Relaxed structures: Ti6WIr5

Films of Ti6WIr5 with (010) faces were cut to different thicknesses. Each has the bulk's composition, and bare surfaces. Indices refer to the conventional cell of the ordered crystal (Cmmm). On the cubic axes of the simpler crystal in which W and Ir aren't told apart, (010) is of the type {110}. The in-plane lattice was held at the bulk's, and all atoms relaxed.

Ti6WIr5 (Cmmm), relaxed in r2SCAN+D3(BJ)-ATM+SOC:
{"group": "Cmmm", "cell": {"a": 4.293, "b": 12.885, "c": 6.436}, "sites": [["Ir", "2c", 0, 0.5, 0.5], ["Ir", "4i", 0, 0.169, 0], ["Ir", "4j", 0, 0.1666, 0.5], ["Ti", "4k", 0, 0, 0.246], ["Ti", "8n", 0, 0.3336, 0.2475], ["W", "2b", 0, 0.5, 0]]}

The (010) surface of Ti6WIr5 (Cmmm), 6.4 Å film, relaxed in r2SCAN:
12
Lattice="6.454 0 0 0 4.303 0 0 0 17.3466" pbc="T T F"
Ti 1.618 0 6.445
Ti 4.836 0 6.445
Ir 0 2.152 6.647
Ir 3.227 2.152 6.659
W 0 0 8.673
Ir 3.227 0 8.673
Ti 1.622 2.152 8.673
Ti 4.832 2.152 8.673
Ir 0 2.152 10.699
Ir 3.227 2.152 10.687
Ti 1.618 0 10.902
Ti 4.836 0 10.902

The (010) surface of Ti6WIr5 (Cmmm), 6.4 Å film, relaxed in PBEsol:
12
Lattice="6.3909 0 0 0 4.2853 0 0 0 17.3466" pbc="T T F"
Ti 1.597 0 6.461
Ti 4.794 0 6.461
Ir 0 2.143 6.65
Ir 3.195 2.143 6.668
W 0 0 8.673
Ir 3.195 0 8.673
Ti 1.605 2.143 8.673
Ti 4.786 2.143 8.673
Ir 0 2.143 10.697
Ir 3.195 2.143 10.679
Ti 1.597 0 10.886
Ti 4.794 0 10.886

The (010) surface of Ti6WIr5 (Cmmm), 6.4 Å film, relaxed in r2SCAN+D3(BJ)-ATM+SOC:
12
Lattice="6.4358 0 0 0 4.2936 0 0 0 17.3466" pbc="T T F"
Ti 1.614 0 6.443
Ti 4.822 0 6.443
Ir 0 2.147 6.654
Ir 3.218 2.147 6.654
W 0 0 8.673
Ir 3.218 0 8.673
Ti 1.622 2.147 8.673
Ti 4.813 2.147 8.673
Ir 0 2.147 10.692
Ir 3.218 2.147 10.692
Ti 1.614 0 10.903
Ti 4.822 0 10.903

The (010) surface of Ti6WIr5 (Cmmm), 12.9 Å film, relaxed in r2SCAN:
24
Lattice="6.454 0 0 0 4.303 0 0 0 23.7751" pbc="T T F"
Ti 1.621 0 6.352
Ti 4.833 0 6.352
Ir 0 2.152 6.61
Ir 3.227 2.152 6.648
Ti 1.607 2.152 8.588
Ti 4.847 2.152 8.588
W 0 0 8.656
Ir 3.227 0 8.687
Ti 1.594 0 10.781
Ti 4.86 0 10.781
Ir 0 2.152 10.844
Ir 3.227 2.152 10.839
Ir 0 0 12.931
Ir 3.227 0 12.936
Ti 1.594 2.152 12.994
Ti 4.86 2.152 12.994
W 0 2.152 15.119
Ir 3.227 2.152 15.088
Ti 1.607 0 15.187
Ti 4.847 0 15.187
Ir 3.227 0 17.127
Ir 0 0 17.165
Ti 1.621 2.152 17.423
Ti 4.833 2.152 17.423

The (010) surface of Ti6WIr5 (Cmmm), 12.9 Å film, relaxed in PBEsol:
24
Lattice="6.3909 0 0 0 4.2853 0 0 0 23.7751" pbc="T T F"
Ti 1.603 0 6.398
Ti 4.788 0 6.398
Ir 0 2.143 6.63
Ir 3.195 2.143 6.673
Ti 1.591 2.143 8.619
Ti 4.8 2.143 8.619
W 0 0 8.665
Ir 3.195 0 8.691
Ti 1.58 0 10.79
Ti 4.811 0 10.79
Ir 0 2.143 10.845
Ir 3.195 2.143 10.842
Ir 0 0 12.931
Ir 3.195 0 12.933
Ti 1.58 2.143 12.985
Ti 4.811 2.143 12.985
W 0 2.143 15.11
Ir 3.195 2.143 15.084
Ti 1.591 0 15.156
Ti 4.8 0 15.156
Ir 0 0 17.145
Ir 3.195 0 17.102
Ti 1.603 2.143 17.377
Ti 4.788 2.143 17.377

The (010) surface of Ti6WIr5 (Cmmm), 12.9 Å film, relaxed in r2SCAN+D3(BJ)-ATM+SOC:
24
Lattice="6.4358 0 0 0 4.2936 0 0 0 23.7751" pbc="T T F"
Ti 1.618 0 6.37
Ti 4.818 0 6.37
Ir 0 2.147 6.621
Ir 3.218 2.147 6.661
Ti 1.603 2.147 8.604
Ti 4.833 2.147 8.604
W 0 0 8.664
Ir 3.218 0 8.694
Ti 1.59 0 10.788
Ti 4.846 0 10.788
Ir 0 2.147 10.845
Ir 3.218 2.147 10.841
Ir 0 0 12.931
Ir 3.218 0 12.934
Ti 1.59 2.147 12.988
Ti 4.846 2.147 12.988
W 0 2.147 15.111
Ir 3.218 2.147 15.081
Ti 1.603 0 15.171
Ti 4.833 0 15.171
Ir 3.218 0 17.114
Ir 0 0 17.154
Ti 1.618 2.147 17.405
Ti 4.818 2.147 17.405

The (010) surface of Ti6WIr5 (Cmmm), 19.3 Å film, relaxed in r2SCAN:
36
Lattice="6.454 0 0 0 4.303 0 0 0 30.2035" pbc="T T F"
Ti 1.618 0 6.325
Ti 4.836 0 6.325
Ir 0 2.152 6.59
Ir 3.227 2.152 6.627
W 0 0 8.635
Ti 1.608 2.152 8.561
Ti 4.846 2.152 8.561
Ir 3.227 0 8.673
Ti 1.594 0 10.758
Ti 4.86 0 10.758
Ir 0 2.152 10.825
Ir 3.227 2.152 10.827
Ir 0 0 12.915
Ir 3.227 0 12.948
Ti 1.598 2.152 12.95
Ti 4.856 2.152 12.95
Ti 1.592 0 15.102
Ti 4.862 0 15.102
W 0 2.152 15.102
Ir 3.227 2.152 15.102
Ir 0 0 17.289
Ir 3.227 0 17.256
Ti 1.598 2.152 17.254
Ti 4.856 2.152 17.254
Ti 1.594 0 19.446
Ti 4.86 0 19.446
Ir 0 2.152 19.379
Ir 3.227 2.152 19.376
Ir 3.227 0 21.53
W 0 0 21.569
Ti 1.608 2.152 21.642
Ti 4.846 2.152 21.642
Ir 0 2.152 23.613
Ir 3.227 2.152 23.577
Ti 1.618 0 23.878
Ti 4.836 0 23.878

The (010) surface of Ti6WIr5 (Cmmm), 19.3 Å film, relaxed in PBEsol:
36
Lattice="6.3909 0 0 0 4.2853 0 0 0 30.2035" pbc="T T F"
Ti 1.599 0 6.387
Ti 4.792 0 6.387
Ir 0 2.143 6.627
Ir 3.195 2.143 6.668
Ti 1.592 2.143 8.608
Ti 4.799 2.143 8.608
W 0 0 8.662
Ir 3.195 0 8.693
Ti 1.58 0 10.781
Ti 4.811 0 10.781
Ir 0 2.143 10.844
Ir 3.195 2.143 10.845
Ir 0 0 12.929
Ir 3.195 0 12.956
Ti 1.584 2.143 12.963
Ti 4.807 2.143 12.963
Ti 1.576 0 15.102
Ti 4.815 0 15.102
W 0 2.143 15.102
Ir 3.195 2.143 15.102
Ir 3.195 0 17.248
Ti 1.584 2.143 17.241
Ti 4.807 2.143 17.241
Ir 0 0 17.274
Ti 1.58 0 19.422
Ti 4.811 0 19.422
Ir 0 2.143 19.359
Ir 3.195 2.143 19.359
W 0 0 21.541
Ir 3.195 0 21.51
Ti 1.592 2.143 21.595
Ti 4.799 2.143 21.595
Ir 3.195 2.143 23.536
Ir 0 2.143 23.576
Ti 1.599 0 23.816
Ti 4.792 0 23.816

The (010) surface of Ti6WIr5 (Cmmm), 19.3 Å film, relaxed in r2SCAN+D3(BJ)-ATM+SOC:
36
Lattice="6.4358 0 0 0 4.2936 0 0 0 30.2035" pbc="T T F"
Ti 1.614 0 6.353
Ti 4.821 0 6.353
Ir 0 2.147 6.609
Ir 3.218 2.147 6.649
Ti 1.604 2.147 8.588
Ti 4.832 2.147 8.588
W 0 0 8.653
Ir 3.218 0 8.69
Ti 1.59 0 10.775
Ti 4.846 0 10.775
Ir 0 2.147 10.834
Ir 3.218 2.147 10.838
Ir 0 0 12.922
Ir 3.218 0 12.954
Ti 1.594 2.147 12.956
Ti 4.842 2.147 12.956
Ti 1.588 0 15.102
Ti 4.848 0 15.102
W 0 2.147 15.102
Ir 3.218 2.147 15.102
Ir 3.218 0 17.25
Ti 1.594 2.147 17.248
Ti 4.842 2.147 17.248
Ir 0 0 17.281
Ti 1.59 0 19.429
Ti 4.846 0 19.429
Ir 0 2.147 19.37
Ir 3.218 2.147 19.365
Ir 3.218 0 21.513
W 0 0 21.55
Ti 1.604 2.147 21.616
Ti 4.832 2.147 21.616
Ir 0 2.147 23.594
Ir 3.218 2.147 23.554
Ti 1.614 0 23.851
Ti 4.821 0 23.851
